Relaxed structures: BAlPSb

One point defect at a time was put into BAlPSb: Al vacancy; B-on-P antisite. The perfect cell has 32 atoms. Its lattice was held, and the atoms relaxed.

BAlPSb (Pmm2), relaxed in PBE (VASP):
{"group": "Pmm2", "cell": {"a": 3.543, "b": 3.851, "c": 5.69}, "sites": [["Al", "1d", 0.5, 0.5, 0.545], ["B", "1a", 0, 0, 0.9704], ["P", "1c", 0.5, 0, 0.7846], ["Sb", "1b", 0, 0.5, 0.2]]}

A neutral Al vacancy in BAlPSb (Pmm2), 32-atom cell, relaxed in PBE (VASP):
{"group": "Fmm2", "cell": {"a": 14.172, "b": 15.406, "c": 11.38}, "sites": [["Al", "4a", 0, 0, 0.9859], ["Al", "8b", 0.25, 0.25, 0.4772], ["Al", "8c", 0, 0.2414, 0.4712], ["Al", "8d", 0.2325, 0, 0.4786], ["B", "16e", 0.1225, 0.1249, 0.2636], ["B", "16e", 0.1233, 0.123, 0.7668], ["P", "8c", 0, 0.1143, 0.3599], ["P", "8c", 0, 0.126, 0.8643], ["P", "16e", 0.2486, 0.1244, 0.3563], ["Sb", "8d", 0.1022, 0, 0.6486], ["Sb", "8d", 0.1353, 0, 0.1459], ["Sb", "16e", 0.1234, 0.2486, 0.6499]]}

A neutral B-on-P antisite in BAlPSb (Pmm2), 32-atom cell, relaxed in PBE (VASP) (doubtful: the result may have an error that comes from the set-up or the analysis):
{"group": "Fmm2", "cell": {"a": 14.172, "b": 15.406, "c": 11.38}, "sites": [["Al", "8c", 0, 0.1079, 0.5854], ["Al", "8c", 0, 0.1271, 0.1042], ["Al", "16e", 0.2496, 0.1252, 0.6039], ["B", "4a", 0, 0, 0.4719], ["B", "8d", 0.1134, 0, 0.4014], ["B", "8d", 0.1262, 0, 0.8905], ["B", "16e", 0.1239, 0.2499, 0.8894], ["P", "4a", 0, 0, 0.9851], ["P", "8b", 0.25, 0.25, 0.4818], ["P", "8c", 0, 0.247, 0.4856], ["P", "8d", 0.2471, 0, 0.4835], ["Sb", "16e", 0.1198, 0.1248, 0.7737], ["Sb", "16e", 0.1254, 0.1234, 0.2775]]}
